Cd2PtAg (P4/mmm)

This crystal was built from Mg2PtAg (P4/mmm; itself made from Mg2PdAg by substitution) by replacing Mg by Cd.

How was it computed?
PBEsol: plane-wave DFT (VASP), gave the structure
PET-OMAD-S: machine-learned potential, relaxed for itself

Computing times, on virtual CPUs of a shared server
Method | k-points | One run
PBEsol (VASP) | 11×11×5 | not given
r2SCAN (Quantum ESPRESSO) | 11×11×5 | 4.2 min on 4 CPUs
PET-OMAD-S | n/a | under 1 s on 1 CPU
One run is the wall time to compute the 4-atom cell from scratch, at fixed geometry with those k-points, plus any analysis of its bands, orbitals and charges, which differs between methods.

The density of states is a broadened average over interpolated bands, and can be 20% or more from the value at the Fermi level itself. The Fermi velocity is from interpolated bands, which at times puts it 10 to 20% too low.

Where are the atoms?
data_Cd2PtAg
_symmetry_space_group_name_H-M 'P4/mmm'
_symmetry_Int_Tables_number 123
_cell_length_a 2.95
_cell_length_b 2.95
_cell_length_c 8.011
_cell_angle_alpha 90
_cell_angle_beta 90
_cell_angle_gamma 90
loop_
_atom_site_label
_atom_site_fract_x
_atom_site_fract_y
_atom_site_fract_z
Cd1 0.5 0.5 0.2603
Ag1 0 0 0
Pt1 0 0 0.5

What does the calculation predict?
Property | Method and value
Formation energy (eV/atom) | PBEsol gives −0.186, PET-OMAD-S gives −0.199
Volume per atom (Å³) | PBEsol gives 17.43, PET-OMAD-S gives 17.41
Bulk modulus (GPa) | PBEsol gives 122, PET-OMAD-S gives 116
Density of states at E_F (states/eV per atom) | PBEsol gives 0.28
Shear modulus (GPa) | PBEsol gives 38, PET-OMAD-S gives 39
Debye temperature from elasticity (K) | PBEsol gives 225, PET-OMAD-S gives 229
Highest phonon at Γ (cm⁻¹) | PBEsol gives 165, PET-OMAD-S gives 166
Mean Fermi velocity (10⁵ m/s) | PBEsol gives 8.9

It has no band gap in PBEsol.

What is known of its stability?
At 0 K, PBEsol finds no imaginary vibration at the zone centre.